Crystal record: CdAl2O4 (Imma)

CdAl2O4 was derived from ZnAl2O4 (Cmcm; itself made from MgAl2O4 by substitution) by replacing Zn by Cd, then relaxing it anew from a structure of space group Imma.

We optimised the atoms and lattice with plane-wave PBEsol in VASP, keeping the symmetry. We then ran r2SCAN (VASP) on the result. For comparison we relaxed it with the machine-learned potential SevenNet-l3i5.

Computing times, on virtual CPUs of a shared server
Method | k-points | One run
PBEsol (VASP) | 6×6×6 | 3.4 min on 1 CPU
r2SCAN (VASP) | 6×6×6 | 2.8 min on 6 CPUs
SevenNet-l3i5 | n/a | under 1 s on 1 CPU
One run is the wall time to compute the 14-atom cell from scratch, at fixed geometry with those k-points, plus any analysis of its bands, orbitals and charges, which differs between methods.

data_CdAl2O4
_symmetry_space_group_name_H-M 'Imma'
_symmetry_Int_Tables_number 74
_cell_length_a 5.791
_cell_length_b 6.058
_cell_length_c 8.475
_cell_angle_alpha 90
_cell_angle_beta 90
_cell_angle_gamma 90
loop_
_atom_site_label
_atom_site_fract_x
_atom_site_fract_y
_atom_site_fract_z
O1 0 0.0237 0.2773
O2 0.2634 0.25 0.0139
Al1 0 0.25 0.1409
Al2 0 0 0.5
Cd1 0.25 0.25 0.75

Cd has 6 O at 2.21 to 2.24 Å.

Property | Method and value
Band gap (eV) | PBEsol gives 2.06, r2SCAN gives 2.83
Formation energy (eV/atom) | PBEsol gives −2.354, SevenNet-l3i5 gives −2.253
Volume per atom (Å³) | PBEsol gives 10.62, SevenNet-l3i5 gives 10.95
Bulk modulus (GPa) | PBEsol gives 190, SevenNet-l3i5 gives 187
Harmonic-mean electron mass (m_e) | PBEsol gives 0.289
Harmonic-mean hole mass (m_e) | PBEsol gives 1.13
Shear modulus (GPa) | PBEsol gives 83, SevenNet-l3i5 gives 76

In PBEsol the gap is direct; the valence edge is mainly O p; the conduction edge is mainly O s, Al s and Cd s.

At 0 K, SevenNet-l3i5 finds no imaginary vibration at the zone centre. In PBEsol another structure, of space group Fd-3m, lies 186 meV/atom lower.